Relaxed structures from a DFT study of interstitial B in MoSi2 (P6222)

They can include metastable forms and reference structures, such as a clean host or a free molecule. Learned potentials proposed many of the starting structures, and made any amorphous part.

A periodic cell (BMo54Si108, charge +2, atomic moments summing to 0.8 μB), relaxed in r2SCAN:
163
Lattice="0 0 13.1544 13.7519 0 0 6.876 11.9095 0" pbc="T T T"
Mo 2.284 0.019 0.003
Si 2.339 2.692 0
Mo 4.586 3.97 -0.001
Mo 9.169 3.963 0.006
Mo 11.458 7.948 0.005
Mo 16.041 7.941 0
Si 18.289 9.218 0
Mo 18.341 11.893 0.002
B 13.749 0.002 1.094
Si 8.031 0.649 2.19
Si 3.5 0.676 2.187
Mo 1.155 1.968 2.187
Mo 5.728 1.988 2.189
Mo 10.314 1.978 2.195
Si 3.418 3.328 2.203
Si 7.987 3.331 2.191
Si 12.589 3.32 2.196
Si 5.746 4.622 2.193
Si 10.337 4.62 2.189
Si 14.928 4.615 2.196
Mo 12.612 5.949 2.182
Mo 3.438 5.954 2.191
Mo 8.014 5.96 2.182
Si 5.699 7.293 2.196
Si 10.29 7.288 2.189
Si 14.881 7.286 2.193
Si 8.038 8.588 2.196
Si 12.64 8.577 2.191
Si 17.209 8.581 2.203
Mo 10.312 9.93 2.195
Mo 14.898 9.921 2.19
Mo 19.469 9.939 2.186
Si 17.127 11.232 2.186
Si 12.596 11.259 2.191
Si 12.392 0.645 2.379
Si 8.233 11.264 2.378
Si 10.269 0.639 4.406
Si 1.132 0.685 4.425
Si 5.717 0.651 4.384
Mo 3.446 1.99 4.387
Mo 8.021 1.988 4.378
Mo 12.606 1.993 4.406
Si 5.75 3.325 4.386
Si 10.325 3.333 4.39
Si 14.92 3.324 4.381
Si 3.422 4.622 4.388
Si 8 4.621 4.383
Si 12.587 4.622 4.385
Mo 5.73 5.957 4.382
Mo 10.314 5.954 4.375
Mo 14.898 5.952 4.382
Si 8.04 7.286 4.385
Si 12.628 7.286 4.383
Si 17.206 7.286 4.388
Si 5.706 8.584 4.381
Si 10.303 8.575 4.39
Si 14.878 8.582 4.386
Mo 8.024 9.915 4.404
Mo 12.608 9.921 4.379
Mo 17.184 9.918 4.388
Si 19.497 11.224 4.425
Si 10.358 11.269 4.405
Si 14.91 11.257 4.384
Mo 2.293 0.001 6.576
Mo 6.875 0.001 6.574
Mo 11.459 0.001 6.577
Si 4.589 1.301 6.576
Si 9.159 1.305 6.582
Si 13.748 1.302 6.59
Si 2.295 2.674 6.577
Si 6.875 2.67 6.575
Si 11.449 2.675 6.585
Mo 4.585 3.973 6.576
Mo 9.166 3.973 6.575
Mo 13.752 3.973 6.575
Si 6.874 5.272 6.574
Si 11.459 5.276 6.574
Si 16.045 5.274 6.574
Si 4.582 6.636 6.575
Si 9.169 6.634 6.574
Si 13.754 6.638 6.574
Mo 6.875 7.937 6.575
Mo 11.461 7.937 6.575
Mo 16.044 7.937 6.576
Si 9.179 9.234 6.584
Si 13.752 9.239 6.575
Si 18.332 9.235 6.578
Si 6.88 10.607 6.59
Si 11.468 10.604 6.582
Si 16.039 10.608 6.577
Si 3.463 0.648 8.763
Si 8.037 0.648 8.768
Si 12.625 0.654 8.751
Mo 1.147 1.986 8.764
Mo 5.731 1.984 8.766
Mo 10.31 1.985 8.768
Si 3.423 3.324 8.765
Si 8.002 3.318 8.767
Si 12.586 3.334 8.757
Si 5.751 4.616 8.767
Si 10.33 4.621 8.766
Si 14.916 4.627 8.759
Mo 3.437 5.955 8.77
Mo 8.024 5.951 8.767
Mo 12.604 5.958 8.767
Si 5.711 7.281 8.76
Si 10.297 7.287 8.766
Si 14.877 7.292 8.767
Si 8.042 8.574 8.757
Si 12.625 8.589 8.767
Si 17.205 8.585 8.765
Mo 10.316 9.924 8.767
Mo 14.894 9.925 8.766
Mo 19.479 9.923 8.765
Si 8.003 11.254 8.751
Si 12.589 11.261 8.767
Si 17.164 11.26 8.764
Si 1.161 0.633 10.918
Mo 12.6 1.992 10.937
Si 14.938 3.338 10.937
Si 5.69 8.571 10.937
Mo 8.03 9.918 10.938
Si 19.466 11.275 10.919
Si 5.716 0.648 10.955
Si 10.289 0.646 10.963
Mo 3.448 1.988 10.953
Mo 8.025 1.984 10.961
Si 5.754 3.319 10.957
Si 10.328 3.322 10.957
Si 3.425 4.622 10.958
Si 8.005 4.613 10.96
Si 12.58 4.63 10.951
Mo 5.732 5.952 10.963
Mo 10.314 5.954 10.966
Mo 14.895 5.958 10.964
Si 8.048 7.278 10.951
Si 12.623 7.294 10.96
Si 17.203 7.287 10.958
Si 10.299 8.585 10.957
Si 14.874 8.588 10.957
Mo 12.603 9.925 10.961
Mo 17.181 9.92 10.954
Si 10.339 11.263 10.964
Si 14.911 11.259 10.955
Si 13.875 1.5 12.961
Si 6.754 10.411 12.963
Si 4.589 1.298 13.139
Si 9.163 1.291 13.146
Si 6.878 2.664 13.149
Si 11.458 2.665 13.145
Mo 13.757 3.965 13.146
Mo 6.87 7.946 13.147
Si 9.169 9.245 13.146
Si 13.749 9.245 13.149
Si 11.464 10.619 13.146
Si 16.038 10.611 13.139
Mo 6.875 0 13.152
Si 6.878 5.254 13.151
Si 11.456 5.269 13.152
Si 16.046 5.28 13.15
Si 4.581 6.629 13.15
Si 9.171 6.64 13.152
Si 13.75 6.656 13.151

A periodic cell (BMo54Si108, charge +3), relaxed in r2SCAN:
163
Lattice="0 0 13.1544 13.7519 0 0 6.876 11.9095 0" pbc="T T T"
Mo 2.262 0.026 0.001
Si 2.335 2.695 0.003
Mo 4.586 3.966 0
Mo 9.171 3.96 0.004
Si 11.457 5.268 -0.001
Si 9.172 6.64 -0.001
Mo 11.459 7.948 0.004
Mo 16.044 7.942 0
Si 18.295 9.215 0.002
Mo 18.368 11.883 0.001
B 13.751 0.001 1.094
Si 3.501 0.673 2.186
Si 8.035 0.652 2.192
Mo 1.153 1.945 2.187
Mo 5.729 1.987 2.188
Mo 10.321 1.978 2.194
Si 3.423 3.325 2.204
Si 7.988 3.332 2.191
Si 12.588 3.32 2.195
Si 5.749 4.624 2.192
Si 10.338 4.622 2.188
Si 14.928 4.616 2.193
Mo 12.614 5.947 2.184
Mo 3.439 5.955 2.191
Mo 8.017 5.962 2.184
Si 5.702 7.293 2.193
Si 10.292 7.287 2.188
Si 14.881 7.285 2.192
Si 8.042 8.589 2.196
Si 12.642 8.578 2.19
Si 17.207 8.584 2.204
Mo 10.309 9.932 2.194
Mo 14.901 9.923 2.188
Mo 19.476 9.964 2.188
Si 17.129 11.236 2.186
Si 12.595 11.257 2.193
Si 12.393 0.65 2.388
Si 8.236 11.259 2.387
Si 10.27 0.643 4.406
Si 1.131 0.687 4.433
Si 5.717 0.653 4.384
Mo 3.441 1.988 4.383
Mo 8.024 1.988 4.376
Mo 12.615 1.999 4.403
Si 5.752 3.324 4.385
Si 10.329 3.332 4.389
Si 14.925 3.324 4.381
Si 3.422 4.624 4.389
Si 8.001 4.623 4.382
Si 12.589 4.626 4.386
Mo 5.729 5.959 4.378
Mo 10.314 5.955 4.374
Mo 14.899 5.951 4.378
Si 8.04 7.284 4.386
Si 12.628 7.286 4.382
Si 17.206 7.286 4.389
Si 5.704 8.585 4.381
Si 10.3 8.578 4.388
Si 14.877 8.586 4.385
Mo 8.014 9.912 4.403
Mo 12.604 9.921 4.376
Mo 17.187 9.921 4.383
Si 19.498 11.222 4.433
Si 10.358 11.266 4.406
Si 14.912 11.256 4.384
Mo 6.877 0 6.57
Mo 11.46 0.001 6.573
Si 4.59 1.302 6.576
Si 9.161 1.306 6.583
Si 13.749 1.307 6.593
Si 2.296 2.675 6.58
Si 6.876 2.671 6.575
Si 11.451 2.678 6.584
Mo 4.587 3.971 6.573
Mo 9.167 3.973 6.572
Mo 13.755 3.974 6.575
Si 6.875 5.271 6.575
Si 11.46 5.275 6.576
Si 16.046 5.273 6.576
Si 4.583 6.637 6.576
Si 9.169 6.635 6.576
Si 13.754 6.638 6.575
Mo 6.875 7.935 6.575
Mo 11.463 7.937 6.571
Mo 16.043 7.938 6.573
Si 9.178 9.231 6.584
Si 13.753 9.238 6.575
Si 18.333 9.234 6.58
Si 6.88 10.602 6.593
Si 11.469 10.603 6.583
Si 16.039 10.607 6.576
Mo 9.17 11.908 6.573
Si 12.623 0.656 8.749
Si 8.007 11.252 8.749
Si 3.466 0.65 8.762
Si 8.04 0.65 8.767
Mo 1.147 1.987 8.769
Mo 5.734 1.985 8.769
Mo 10.31 1.985 8.768
Si 3.424 3.323 8.766
Si 8.003 3.318 8.767
Si 12.585 3.332 8.758
Si 5.752 4.619 8.767
Si 10.332 4.623 8.766
Si 14.918 4.63 8.759
Mo 3.44 5.955 8.771
Mo 8.025 5.952 8.771
Mo 12.606 5.958 8.771
Si 5.713 7.28 8.759
Si 10.299 7.286 8.766
Si 14.878 7.291 8.767
Si 8.046 8.577 8.758
Si 12.627 8.591 8.767
Si 17.206 8.586 8.766
Mo 5.732 9.923 8.77
Mo 10.32 9.924 8.768
Mo 14.897 9.924 8.769
Si 12.591 11.259 8.767
Si 17.165 11.259 8.762
Si 1.162 0.634 10.907
Mo 12.59 1.985 10.939
Si 14.937 3.338 10.936
Si 5.692 8.572 10.937
Mo 8.038 9.925 10.94
Si 19.467 11.274 10.909
Si 10.287 0.646 10.961
Si 5.716 0.651 10.953
Mo 3.444 1.986 10.959
Mo 8.026 1.982 10.965
Si 5.754 3.319 10.957
Si 10.327 3.321 10.956
Si 3.426 4.624 10.958
Si 8.005 4.617 10.96
Si 12.578 4.631 10.953
Mo 5.735 5.955 10.966
Mo 10.314 5.955 10.967
Mo 14.894 5.955 10.966
Si 8.051 7.279 10.953
Si 12.624 7.293 10.96
Si 17.204 7.285 10.958
Si 10.302 8.588 10.955
Si 14.875 8.59 10.957
Mo 12.603 9.928 10.964
Mo 17.185 9.924 10.959
Si 10.342 11.263 10.961
Si 14.913 11.258 10.953
Si 13.874 1.504 12.952
Si 6.76 10.406 12.955
Si 4.591 1.3 13.139
Si 9.168 1.291 13.15
Si 11.46 2.669 13.147
Mo 13.756 3.962 13.148
Si 16.047 5.278 13.15
Mo 6.874 7.947 13.149
Si 9.17 9.24 13.147
Si 11.462 10.618 13.15
Si 16.039 10.608 13.139
Mo 6.877 0 13.152
Si 6.88 2.666 13.151
Si 6.879 5.251 13.152
Si 4.583 6.631 13.15
Si 13.75 6.658 13.152
Si 13.75 9.244 13.15

A periodic cell (BMo54Si108, charge +1), relaxed in r2SCAN:
163
Lattice="0 0 13.1544 13.7519 0 0 6.876 11.9095 0" pbc="T T T"
Mo 9.174 3.961 0.001
Mo 11.458 7.947 0
Si 18.294 9.214 0.011
Mo 18.33 11.892 0.014
B 13.776 0.152 1.058
Si 8.04 0.647 2.192
Si 3.488 0.671 2.196
Mo 1.176 1.99 2.177
Mo 5.732 1.986 2.186
Mo 10.316 1.979 2.196
Si 3.42 3.327 2.201
Si 7.993 3.326 2.191
Si 12.598 3.314 2.189
Si 5.749 4.62 2.192
Si 10.343 4.618 2.187
Si 14.933 4.615 2.191
Mo 12.613 5.949 2.18
Mo 3.437 5.951 2.192
Mo 8.018 5.957 2.187
Si 5.702 7.277 2.201
Si 10.287 7.292 2.186
Si 14.882 7.285 2.19
Si 8.023 8.589 2.201
Si 12.638 8.579 2.188
Si 17.219 8.575 2.203
Mo 5.707 9.859 2.195
Mo 10.302 9.942 2.189
Mo 14.896 9.92 2.19
Si 17.139 11.21 2.185
Si 12.592 11.257 2.191
Si 8.171 11.242 2.34
Si 12.389 0.607 2.375
Si 10.273 0.634 4.399
Si 1.132 0.678 4.401
Si 5.717 0.651 4.381
Mo 3.448 1.991 4.389
Mo 8.025 1.984 4.379
Mo 12.598 1.985 4.401
Si 5.753 3.319 4.384
Si 10.33 3.327 4.386
Si 14.918 3.315 4.373
Si 3.424 4.62 4.386
Si 8.002 4.62 4.383
Si 12.587 4.617 4.378
Mo 5.733 5.946 4.385
Mo 10.315 5.954 4.374
Mo 14.897 5.951 4.379
Si 8.043 7.286 4.386
Si 12.627 7.283 4.378
Si 17.207 7.281 4.388
Si 5.708 8.572 4.386
Si 10.301 8.582 4.386
Si 14.876 8.582 4.384
Mo 8.041 9.925 4.41
Mo 12.603 9.921 4.378
Mo 17.173 9.914 4.398
Si 19.504 11.212 4.414
Si 10.35 11.265 4.403
Si 14.912 11.252 4.385
Mo 2.296 0 6.577
Si 4.591 1.298 6.576
Si 9.165 1.301 6.581
Si 13.751 1.294 6.58
Si 2.295 2.672 6.573
Si 6.879 2.668 6.573
Si 11.454 2.669 6.58
Mo 4.586 3.967 6.575
Mo 9.169 3.97 6.57
Mo 13.755 3.97 6.568
Si 6.878 5.266 6.575
Si 11.461 5.272 6.571
Si 16.048 5.271 6.571
Si 4.585 6.634 6.575
Si 9.171 6.634 6.574
Si 13.755 6.637 6.572
Mo 6.877 7.934 6.574
Mo 11.463 7.936 6.572
Mo 16.042 7.932 6.577
Si 9.181 9.232 6.584
Si 13.753 9.237 6.574
Si 18.335 9.233 6.579
Si 6.883 10.606 6.586
Si 11.468 10.605 6.582
Si 16.041 10.607 6.579
Mo 13.753 11.905 6.571
Mo 18.336 11.903 6.576
Si 8.003 11.251 8.748
Si 8.043 0.65 8.767
Si 12.632 0.65 8.752
Si 3.467 0.651 8.761
Mo 1.152 1.985 8.761
Mo 5.741 1.983 8.763
Mo 10.313 1.985 8.766
Si 3.424 3.324 8.76
Si 8.007 3.316 8.766
Si 12.589 3.333 8.75
Si 5.755 4.619 8.765
Si 10.334 4.622 8.764
Si 14.921 4.63 8.752
Mo 3.443 5.954 8.765
Mo 8.027 5.951 8.768
Mo 12.606 5.959 8.765
Si 5.712 7.285 8.762
Si 10.297 7.288 8.765
Si 14.878 7.292 8.764
Si 8.042 8.58 8.761
Si 12.627 8.592 8.766
Si 17.21 8.587 8.766
Mo 5.732 9.926 8.767
Mo 10.318 9.924 8.77
Mo 14.897 9.927 8.767
Si 12.591 11.26 8.767
Si 17.168 11.26 8.768
Si 1.167 0.629 10.904
Mo 3.461 1.996 10.948
Mo 12.604 2.004 10.92
Si 14.948 3.345 10.925
Si 12.579 4.635 10.944
Si 5.693 8.579 10.945
Mo 8.019 9.923 10.944
Si 19.481 11.277 10.94
Si 5.72 0.653 10.954
Si 10.302 0.653 10.968
Mo 8.026 1.985 10.963
Si 5.759 3.319 10.953
Si 10.336 3.322 10.956
Si 3.432 4.628 10.952
Si 8.008 4.617 10.958
Mo 5.735 5.952 10.96
Mo 10.316 5.958 10.962
Mo 14.899 5.96 10.954
Si 8.046 7.281 10.954
Si 12.624 7.295 10.957
Si 17.208 7.287 10.956
Si 10.296 8.591 10.956
Si 14.876 8.591 10.954
Mo 12.604 9.927 10.962
Mo 17.184 9.923 10.957
Si 10.342 11.263 10.961
Si 14.918 11.26 10.956
Si 13.927 1.554 12.915
Si 6.775 10.432 13.017
Mo 2.291 0.021 13.146
Si 4.591 1.295 13.142
Si 9.169 1.289 13.149
Si 2.356 2.7 13.147
Si 6.882 2.665 13.15
Si 11.467 2.66 13.142
Mo 4.592 3.969 13.15
Mo 13.762 3.988 13.131
Si 11.459 5.267 13.149
Si 16.05 5.286 13.146
Si 13.753 6.66 13.147
Mo 6.87 7.935 13.146
Mo 16.04 7.938 13.146
Si 9.166 9.238 13.146
Si 13.751 9.245 13.148
Si 11.46 10.622 13.148
Si 16.047 10.616 13.144
Si 6.88 5.254 13.15
Si 4.583 6.629 13.153
Si 9.171 6.637 13.152
Mo 13.754 11.908 13.151

A periodic cell (BMo54Si108, charge -1), relaxed in r2SCAN:
163
Lattice="0 0 13.1544 13.7519 0 0 6.876 11.9095 0" pbc="T T T"
Si 4.631 1.282 0.042
Si 9.155 1.298 0.018
Si 2.314 2.673 0.018
Si 6.882 2.683 0.013
Si 11.427 2.665 0.001
Mo 4.607 4.023 0.034
Mo 9.172 3.977 0
Si 6.879 5.279 0.005
Si 16.054 5.27 -0.001
Si 4.588 6.647 0.008
Si 13.757 6.644 -0.001
Mo 16.042 7.943 0.003
Si 13.758 9.237 0.009
Si 9.176 9.261 0.011
Si 18.317 9.261 0.011
Si 6.85 10.586 0.049
Si 11.479 10.606 0.02
Si 16.027 10.596 0.014
Mo 9.21 11.881 0.018
Mo 13.771 11.904 0.024
Mo 18.248 11.887 0.039
Si 13.626 1.419 0.143
Si 3.457 0.649 2.194
Si 12.597 0.632 2.213
Si 8.037 0.656 2.21
Mo 5.738 1.989 2.203
Mo 10.298 2.002 2.207
Mo 14.891 1.993 2.205
Si 3.421 3.332 2.193
Si 8.004 3.329 2.199
Si 12.57 3.334 2.197
Si 5.757 4.635 2.203
Si 10.326 4.631 2.192
Si 14.922 4.632 2.192
Mo 8.021 5.97 2.188
Mo 12.604 5.958 2.188
Mo 17.185 5.968 2.198
Si 5.708 7.298 2.195
Si 10.293 7.3 2.191
Si 14.878 7.296 2.197
Si 8.041 8.596 2.2
Si 12.621 8.593 2.199
Si 17.203 8.59 2.203
Mo 5.725 9.917 2.216
Mo 10.324 9.925 2.207
Mo 14.888 9.92 2.209
Si 8.002 11.261 2.178
Si 12.593 11.259 2.208
Si 17.141 11.256 2.211
Si 1.111 0.646 4.373
Si 5.705 0.656 4.393
Si 10.277 0.656 4.388
Mo 3.434 1.995 4.376
Mo 8.014 1.994 4.395
Mo 12.585 1.988 4.38
Si 5.745 3.329 4.39
Si 10.319 3.332 4.389
Si 14.906 3.337 4.381
Si 3.411 4.63 4.385
Si 7.995 4.631 4.39
Si 12.568 4.637 4.379
Mo 5.726 5.963 4.391
Mo 10.3 5.963 4.382
Mo 14.896 5.966 4.377
Si 8.035 7.297 4.389
Si 12.62 7.296 4.385
Si 17.199 7.293 4.388
Si 5.699 8.588 4.39
Si 10.287 8.591 4.387
Si 14.868 8.588 4.391
Mo 8.008 9.925 4.377
Mo 12.604 9.926 4.396
Mo 17.176 9.925 4.393
Si 10.336 11.262 4.382
Si 14.906 11.263 4.397
Si 19.486 11.256 4.388
Si 13.706 1.287 6.522
Si 2.289 2.7 6.536
Mo 13.727 4.025 6.535
Mo 9.159 11.896 6.538
Mo 6.871 0.008 6.58
Si 4.575 1.306 6.574
Si 9.158 1.306 6.582
Si 6.867 2.676 6.585
Si 11.447 2.683 6.573
Mo 4.58 3.977 6.573
Mo 9.158 3.978 6.581
Si 6.87 5.277 6.586
Si 11.452 5.281 6.574
Si 16.038 5.284 6.579
Si 4.577 6.641 6.583
Si 9.163 6.646 6.582
Si 13.741 6.636 6.572
Mo 6.87 7.942 6.58
Mo 11.454 7.939 6.575
Mo 16.037 7.941 6.582
Si 13.745 9.242 6.584
Si 18.321 9.239 6.579
Si 9.166 9.252 6.568
Si 6.853 10.596 6.552
Si 11.453 10.621 6.577
Si 16.03 10.61 6.582
Mo 18.312 11.904 6.568
Mo 14.819 1.975 8.571
Si 12.623 0.651 8.744
Si 7.978 11.26 8.685
Si 3.439 0.7 8.766
Si 8.036 0.652 8.775
Mo 5.729 1.992 8.769
Mo 10.311 1.991 8.779
Si 3.406 3.299 8.783
Si 7.998 3.329 8.774
Si 12.578 3.311 8.752
Si 5.739 4.623 8.78
Si 10.331 4.626 8.77
Si 14.911 4.6 8.752
Mo 12.601 5.949 8.776
Mo 3.439 5.952 8.776
Mo 8.024 5.967 8.776
Si 5.709 7.292 8.774
Si 10.298 7.296 8.772
Si 14.873 7.279 8.77
Si 8.053 8.605 8.769
Si 12.622 8.59 8.769
Si 17.203 8.579 8.773
Mo 10.338 9.924 8.759
Mo 14.891 9.923 8.772
Mo 19.474 9.925 8.769
Si 12.584 11.267 8.774
Si 17.156 11.264 8.766
Si 1.601 0.762 10.579
Si 14.958 3.282 10.927
Mo 8.054 9.985 10.933
Si 19.357 11.255 10.909
Si 5.755 0.643 10.981
Si 10.258 0.655 10.982
Mo 12.604 1.941 10.987
Mo 8.026 1.995 10.966
Si 5.788 3.341 10.983
Si 10.344 3.319 10.961
Si 3.436 4.601 10.974
Si 8.011 4.636 10.965
Si 12.591 4.604 10.953
Mo 14.9 5.939 10.965
Mo 5.741 5.968 10.969
Mo 10.316 5.959 10.967
Si 8.05 7.326 10.96
Si 12.631 7.281 10.96
Si 17.21 7.281 10.969
Si 5.701 8.601 10.961
Si 10.3 8.603 10.957
Si 14.872 8.575 10.961
Mo 12.624 9.913 10.972
Mo 17.166 9.919 10.958
Si 10.431 11.264 10.972
Si 14.908 11.255 10.971
Mo 3.591 1.966 11.104
B 0.362 0.171 11.848
Mo 6.879 7.987 13.145
Mo 13.76 3.962 13.153
Si 11.465 5.27 13.152
Si 9.169 6.655 13.152
Mo 11.461 7.946 13.152

A periodic cell (BMo24Si48, charge +1), relaxed in r2SCAN:
73
Lattice="0 -7.9397 -6.5772 0 -7.9397 6.5772 -9.1679 0 -6.5772" pbc="T T T"
Si -7.827 -8.578 -10.779
Si -7.997 -4.634 -8.783
Mo -8.019 -9.924 -8.736
Si -5.685 -8.576 -8.75
Si -8.047 -7.248 -8.743
Mo -5.72 -5.95 -8.746
Si -9.052 -14.384 -6.761
Si -6.837 -13.189 -6.584
Mo -9.157 -11.908 -6.586
Mo -4.582 -11.911 -6.569
Si -6.853 -10.608 -6.57
Si -4.58 -9.231 -6.579
Mo -6.871 -7.94 -6.571
Mo -2.284 -7.941 -6.574
Si -9.163 -6.659 -6.568
Si -4.569 -6.651 -6.575
Si -6.878 -5.267 -6.578
Si -6.872 -2.669 -6.587
Mo -4.581 -3.971 -6.543
B -0.005 -7.946 -5.488
Si -5.686 -15.198 -4.385
Mo -8.012 -13.883 -4.416
Si -5.755 -12.558 -4.371
Si -7.995 -11.275 -4.391
Si -3.415 -11.259 -4.374
Mo -5.723 -9.92 -4.393
Mo -1.166 -9.93 -4.417
Si -8.042 -8.591 -4.401
Si -3.486 -8.618 -4.382
Si -5.716 -7.291 -4.386
Mo -3.432 -5.97 -4.382
Mo -8.033 -5.945 -4.395
Si -5.774 -4.605 -4.383
Si -1.146 -4.635 -4.385
Si -8.026 -3.304 -4.388
Si -3.398 -3.333 -4.383
Mo -5.742 -1.968 -4.383
Si -1.343 -7.296 -4.205
Si -3.454 -15.225 -2.187
Mo -1.146 -13.892 -2.228
Si -3.423 -12.56 -2.184
Si -5.749 -11.26 -2.185
Si -1.177 -11.246 -2.206
Mo -8.027 -9.928 -2.23
Mo -3.453 -9.93 -2.17
Si -5.722 -8.597 -2.186
Si -1.127 -8.63 -2.166
Si -8.033 -7.309 -2.231
Si -3.489 -7.305 -2.174
Mo -1.156 -5.959 -2.157
Mo -5.726 -5.945 -2.206
Si -7.979 -4.601 -2.213
Si -3.428 -4.626 -2.187
Si -5.744 -3.316 -2.187
Si -1.196 -3.34 -2.215
Mo -3.449 -1.995 -2.205
Si -0.119 -1.498 -0.189
Si -2.295 -13.211 -0.01
Si -2.289 -10.614 0
Si -4.597 -9.229 0.004
Si -0.004 -9.223 0.007
Mo -6.88 -7.938 0.008
Mo -2.294 -7.94 0.008
Si -4.586 -6.65 -0.001
Si -2.314 -5.273 0.009
Mo -0.009 -3.972 -0.011
Si -2.329 -2.691 -0.007
Mo -1.142 -9.931 2.183
Si -3.456 -8.587 2.194
Si -1.129 -7.287 2.176
Mo -3.453 -5.956 2.187
Si -1.177 -4.601 2.188
Si -1.14 -8.57 4.346

A periodic cell (BMo24Si48, charge -1), relaxed in r2SCAN:
73
Lattice="0 -7.9397 -6.5772 0 -7.9397 6.5772 -9.1679 0 -6.5772" pbc="T T T"
Si -8.023 -8.562 -10.98
Mo -8.043 -9.927 -8.762
Si -5.718 -8.643 -8.668
Si -8.066 -7.29 -8.735
Si -8.006 -4.598 -8.737
Mo -5.729 -5.955 -8.64
Si -6.93 -13.15 -6.828
Si -9.116 -14.573 -6.554
Mo -9.144 -11.931 -6.563
Si -6.871 -10.628 -6.576
Si -4.574 -9.281 -6.575
Mo -2.276 -7.943 -6.58
Si -4.551 -6.663 -6.555
Si -6.903 -5.242 -6.556
Si -6.88 -2.621 -6.58
Si -9.154 -1.29 -6.599
Mo -6.885 -7.971 -6.538
Mo -4.572 -3.935 -6.537
B -5.777 -13.916 -5.494
Si -7.984 -11.27 -4.385
Si -3.434 -11.284 -4.409
Mo -5.702 -9.958 -4.39
Mo -1.145 -9.926 -4.386
Si -8.062 -8.591 -4.381
Si -3.429 -8.62 -4.406
Si -5.697 -7.311 -4.415
Si -1.098 -7.282 -4.376
Mo -3.407 -5.964 -4.419
Mo -8.05 -5.944 -4.42
Si -5.761 -4.596 -4.414
Si -1.133 -4.63 -4.363
Si -8.028 -3.285 -4.411
Si -3.398 -3.319 -4.381
Mo -5.759 -1.949 -4.386
Mo -7.978 -13.842 -4.244
Si -5.707 -15.298 -4.14
Si -5.758 -12.495 -4.149
Si -3.406 -7.305 -2.283
Mo -5.729 -5.955 -2.324
Si -8.061 -4.603 -2.292
Si -3.46 -15.248 -2.165
Mo -1.126 -13.889 -2.191
Si -3.401 -12.561 -2.162
Si -1.175 -11.253 -2.185
Mo -8.038 -9.937 -2.224
Mo -3.418 -9.928 -2.189
Si -5.691 -8.598 -2.229
Si -1.121 -8.599 -2.185
Si -8.062 -7.292 -2.216
Mo -1.178 -5.966 -2.179
Si -3.4 -4.621 -2.212
Si -5.77 -3.317 -2.224
Si -1.17 -3.322 -2.195
Mo -3.43 -1.976 -2.216
Si -5.745 -11.211 -2.097
Si -4.534 -6.698 -0.232
Mo -6.811 -7.949 -0.132
Mo -4.634 -3.965 -0.114
Si -2.274 -13.209 0.002
Si -2.287 -10.606 0.009
Si -4.585 -9.219 -0.004
Si -0.006 -9.242 0.008
Mo -2.311 -7.923 0.02
Si -0.015 -6.643 0.004
Si -2.341 -5.276 0.024
Mo -0.011 -3.96 -0.003
Si -2.301 -2.679 -0.021
Mo -1.148 -9.926 2.182
Si -3.478 -8.579 2.193
Si -1.155 -7.282 2.211
Si -1.192 -4.625 2.198
Mo -3.491 -6.001 2.308
Si -1.126 -8.59 4.385

A periodic cell (BMo24Si48, charge -1), relaxed in r2SCAN:
73
Lattice="0 -7.9397 -6.5772 0 -7.9397 6.5772 -9.1679 0 -6.5772" pbc="T T T"
Si -8.039 -8.564 -10.936
Mo -7.986 -9.898 -8.791
Si -5.698 -8.581 -8.748
Si -8.026 -7.316 -8.706
Mo -5.678 -5.934 -8.715
Si -7.965 -4.606 -8.704
Si -9.106 -14.597 -6.83
Mo -4.584 -11.89 -6.559
Si -6.875 -10.61 -6.579
Si -9.156 -9.288 -6.576
Si -4.561 -9.223 -6.568
Mo -6.85 -7.943 -6.555
Mo -2.252 -7.931 -6.628
Si -6.849 -5.255 -6.551
Si -6.911 -13.206 -6.537
Si -9.127 -6.662 -6.531
Si -4.525 -6.631 -6.533
Mo -4.552 -3.968 -6.531
Mo -9.146 -3.93 -6.517
Si -6.854 -2.659 -6.548
Si -9.159 -1.254 -6.546
B -0.934 -5.812 -5.449
Si -5.759 -12.559 -4.351
Si -8.011 -11.276 -4.379
Si -3.436 -11.227 -4.379
Mo -5.725 -9.913 -4.363
Mo -1.159 -9.881 -4.37
Si -8.007 -8.623 -4.393
Si -3.427 -8.56 -4.383
Si -5.671 -7.275 -4.365
Mo -7.985 -5.952 -4.394
Si -5.712 -4.614 -4.352
Si -7.969 -3.306 -4.362
Si -3.38 -3.318 -4.374
Mo -5.711 -1.968 -4.38
Si -5.736 -15.207 -4.332
Mo -3.377 -5.926 -4.292
Mo -8.038 -13.95 -4.184
Si -1.083 -7.318 -4.159
Si -1.139 -4.534 -4.077
Mo -1.154 -13.895 -2.303
Si -7.977 -7.305 -2.279
Si -3.465 -15.216 -2.193
Si -3.465 -12.546 -2.245
Si -5.746 -11.239 -2.166
Si -1.187 -11.238 -2.218
Mo -8.001 -9.91 -2.154
Mo -3.455 -9.914 -2.172
Si -5.695 -8.585 -2.163
Mo -5.726 -5.949 -2.183
Si -7.966 -4.6 -2.201
Si -3.409 -4.603 -2.154
Si -5.736 -3.306 -2.175
Mo -3.432 -1.987 -2.187
Si -1.122 -8.621 -2.096
Si -3.462 -7.283 -2.145
Si -1.152 -3.248 -2.052
Mo -1.153 -5.954 -2.037
Si -2.318 -13.151 -0.191
Mo -0.062 -11.879 -0.153
Si -2.278 -10.613 0.012
Si -4.574 -9.233 0.028
Mo -6.89 -7.895 0.023
Si -4.592 -6.63 0.026
Si -2.315 -5.23 0.042
Si -2.294 -2.622 0.036
Mo -2.287 -7.968 0.061
Mo -1.102 -9.958 2.219
Si -3.467 -8.581 2.217
Si -1.102 -7.308 2.183
Mo -3.459 -5.934 2.175
Si -1.171 -4.584 2.184
Si -1.105 -8.578 4.383
